Computed properties of TiCoBi (F-43m)

This crystal was modelled from TiCoSb (F-43m) by replacing Sb by Bi.

PBEsol: plane-wave DFT (VASP), gave the structure
G0W0@PBE: many-body GW (VASP), at the PBEsol geometry

Computing times, on virtual CPUs of a shared Intel Xeon server
Method | k-points | One run
PBEsol (VASP) | 9×9×9 | not given
r2SCAN (GPAW) | 9×9×9 | 1.7 min on 2 CPUs
G0W0@PBE (VASP) | 4×4×4 | not given
One run is the wall time to compute the 3-atom cell from scratch, at fixed geometry with those k-points, plus any analysis of its bands, orbitals and charges, which differs between methods.

The G0W0@PBE gap is rough, as its k-mesh is coarse. The properties listed below are for a state with no moment on Co. Spin-orbit coupling is left out of the properties listed below, though the crystal holds Bi. For the thermal conductivity, force constants were fitted to randomly displaced supercells, with k-meshes of their own, for the phonons' Boltzmann equation with three-phonon, four-phonon and isotope scattering. The crystal is perfect, ordered and at its 0 K volume, and conduction by electrons is left out. With PBEsol, half of 51 measured crystals came within a fifth and nine in ten within a factor of 1.7, not counting the softest and most anharmonic, for which no value is given. A learned potential lacks long-range dipole forces, and is typically 10 to 25% from DFT.

The crystal is cubic (F-43m). Its primitive cell in JSON:
{"lattice_angstrom": [[0.0, 2.9745, 2.9745], [2.9745, 0.0, 2.9745], [2.9745, 2.9745, 0.0]], "species": ["Ti", "Co", "Bi"], "fractional": [[0.0, 0.0, 0.0], [0.75, 0.75, 0.75], [0.5, 0.5, 0.5]]}

Property | Method and value
Band gap (eV) | PBEsol gives 0.93, G0W0@PBE gives 1.27
Formation energy (eV/atom) | PBEsol gives −0.359
Volume per atom (Å³) | PBEsol gives 17.54
Mean lattice thermal conductivity at 300 K (W/(m K)) | PBEsol gives 24.5

In PBEsol the gap is indirect; the valence edge is mainly Ti d; the conduction edge is mainly Co d and Ti d. The machine-learned potential PET-OMat-S+D3(BJ) disagrees on the mean lattice thermal conductivity at 300 K, giving 31.9 W/(m K).

At 0 K, PBEsol finds no imaginary vibration at the zone centre.